Relaxed structures: TiSi3O8

One point defect at a time was put into TiSi3O8: O vacancy (site 1 of 3); Ti-on-Si antisite (site 2 of 2). The perfect cell has 24 atoms. Its lattice was held, and the atoms relaxed.

A neutral O vacancy (site 1 of 3) in TiSi3O8 (Cmmm), 24-atom cell, relaxed in PBEsol (Quantum ESPRESSO):
23
Lattice="0 6.0278 0 -6.1238 0 0 3.0619 -3.0139 5.5125" pbc="T T T"
Si -3.062 5.985 0.02
O -3.062 1.212 1.213
O 0 1.806 1.215
Si -3.062 3.053 1.339
O 0 4.227 1.334
Si 0 -0.019 1.354
O -3.062 4.825 1.372
Ti 0 2.923 2.744
O -1.123 0.058 2.769
O 1.123 0.058 2.769
Ti -3.062 0.272 2.836
O -4.16 2.859 2.795
O -1.964 2.859 2.795
O 0 -1.825 4.191
O -3.062 -1.203 4.164
Si 0 -0.031 4.167
Si -3.062 3.142 4.172
O 0 1.794 4.265
Si -3.062 0.03 5.437
O -1.186 0.008 5.507
O 1.186 0.008 5.507
O -1.887 2.965 5.491
O 1.887 2.965 5.491

A neutral Ti-on-Si antisite (site 2 of 2) in TiSi3O8 (Cmmm), 24-atom cell, relaxed in PBEsol (Quantum ESPRESSO):
24
Lattice="0 6.0278 0 -6.1238 0 0 3.0619 -3.0139 5.5125" pbc="T T T"
Si -3.062 0 0.026
Si 0 3.014 0.031
O -4.309 3.014 0.105
O -1.815 3.014 0.105
Si 0 0 1.288
O -3.062 1.219 1.284
O 0 1.794 1.299
O 0 4.234 1.299
O -3.062 4.808 1.284
Si -3.062 3.014 1.382
O -1.156 0 2.602
O 1.156 0 2.602
Ti 0 3.014 2.744
Ti -3.062 0 2.754
O -4.177 3.014 2.78
O -1.946 3.014 2.78
Ti 0 0 4.141
O -3.062 -1.198 4.239
O -3.062 1.198 4.239
Si -3.062 3.014 4.162
O 0 -1.868 4.259
O 0 1.868 4.259
O -1.874 3.014 5.489
O 1.874 3.014 5.489
